Crystal record: La3Zr3Pd8 (R3)

This crystal was modelled from La3Pd4 (R-3) by replacing 50% of the La by Y in an ordered pattern, then replacing Y by Zr.

Method
Our DFT code relaxed the cell in r2SCAN, with our DFT code's soft PAW datasets, plane waves to 500 eV, Gaussian smearing of 0.1 eV. That geometry also served for rVV10+SOC (our DFT code). A copy was also relaxed with the hybrid HSE06 (our DFT code) and PBEsol (VASP).

Computing times, on virtual CPUs of a shared AMD EPYC server
Method | k-points | One run
r2SCAN (our DFT code) | 6×6×6 | 3.5 min on 1 CPU
r2SCAN (VASP) | 6×6×6 | not given
PBEsol (VASP) | 6×6×6 | not given
rVV10+SOC (our DFT code) | 6×6×6 | 2.3 min on 4 CPUs
TASK (VASP) | 6×6×6 | not given
r2SCAN (our DFT code, second run) | 6×6×6 | 2.3 min on 1 CPU
HSE06 (our DFT code) | 6×6×6 | 86 s on 16 CPUs
One run is the wall time to compute the 14-atom cell from scratch, at fixed geometry with those k-points, plus any analysis of its bands, orbitals and charges, which differs between methods.

HSE06 tends to make a metal's bands too wide and its moments too large, so a GGA is often nearer to measurement. The density of states is a broadened average over interpolated bands, and can be 20% or more from the value at the Fermi level itself.

Structure
The crystal is trigonal (R3). Its primitive cell in extended XYZ format, in Å:
14
Lattice="6.5905 3.805 1.9291 -6.5905 3.805 1.9291 0 -7.6101 1.9291" pbc="T T T"
Pd 0 0 5.543
Pd 0 0 2.921
Pd -1.168 -3.175 1.658
Pd 0.913 2.78 4.205
Pd -2.165 2.599 1.658
Pd 1.951 -2.18 4.205
Pd 3.334 0.576 1.658
Pd -2.864 -0.599 4.205
Zr 2.641 0.471 4.443
Zr -0.913 -2.522 4.443
Zr -1.728 2.051 4.443
La -2.507 -0.417 1.341
La 0.892 2.38 1.341
La 1.615 -1.963 1.341

Properties
Property | r2SCAN | HSE06 | PBEsol | rVV10+SOC
Formation energy (eV/atom) | −0.722 | −0.839 | −0.679 | n/a
Volume per atom (Å³) | 20.73 | 20.75 | 20.00 | n/a
Density of states within 0.4 eV of E_F (states/eV per atom) | 0.64 | 0.52 | 0.69 | 0.71

It has no band gap in r2SCAN. It has none in HSE06 either.

Stability
At 0 K, the machine-learned potential PET-OMAD-S finds no imaginary vibration at the zone centre.